Crystal record: SrCa5Zn6 (Cmmm)

The starting structure is a calculated one from the Alexandria database (agm006103781).

How was it computed?
We optimised the atoms and lattice with plane-wave r2SCAN in our DFT code, keeping the symmetry. We then ran the hybrid HSE06 (our DFT code) on the result. For comparison we relaxed it with PBEsol (our DFT code) and the machine-learned potential PET-OMat-S.

Computing times, on virtual CPUs of a shared AMD EPYC server
Method | k-points | One run
r2SCAN (our DFT code) | 6×6×4 | 93 s on 1 CPU
r2SCAN (VASP) | 6×6×4 | not given
PBEsol (our DFT code) | 6×6×4 | 54 s on 1 CPU
r2SCAN+SOC (our DFT code) | 6×6×4 | 67 s on 4 CPUs
HSE06 (our DFT code) | 6×6×4 | 48 s on 8 CPUs
HSE12 (our DFT code) | 6×6×4 | 46 s on 8 CPUs
PET-OMat-S | n/a | under 1 s on 1 CPU
One run is the wall time to compute the 12-atom cell from scratch, at fixed geometry with those k-points, plus any analysis of its bands, orbitals and charges, which differs between methods.

HSE06 tends to make a metal's bands too wide and its moments too large, so a GGA is often nearer to measurement. The density of states is a broadened average over interpolated bands, and can be 20% or more from the value at the Fermi level itself.

Where are the atoms?
data_SrCa5Zn6
_symmetry_space_group_name_H-M 'Cmmm'
_symmetry_Int_Tables_number 65
_cell_length_a 5.258
_cell_length_b 15.769
_cell_length_c 7.275
_cell_angle_alpha 90
_cell_angle_beta 90
_cell_angle_gamma 90
loop_
_atom_site_label
_atom_site_fract_x
_atom_site_fract_y
_atom_site_fract_z
Ca1 0 0 0.5
Ca2 0 0.3323 0
Ca3 0 0.3347 0.5
Zn1 0 0.5 0.2633
Zn2 0 0.1707 0.2582
Sr1 0 0 0

What does the calculation predict?
Property | r2SCAN | HSE06 | PBEsol | PET-OMat-S
Formation energy (eV/atom) | −0.208 | n/a | −0.188 | −0.228
Volume per atom (Å³) | 25.14 | n/a | 24.23 | 25.89
Bulk modulus (GPa) | n/a | n/a | 36 | 29
Density of states within 0.4 eV of E_F (states/eV per atom) | 0.63 | 0.56 | 0.66 | n/a
Highest phonon at Γ (cm⁻¹) | n/a | n/a | 197 | 175

It has no band gap in r2SCAN, and the states at the Fermi level are mainly Zn p and Ca d. It has none in HSE06 or HSE12 either.

What is known of its stability?
At 0 K, PBEsol finds no imaginary vibration at the zone centre.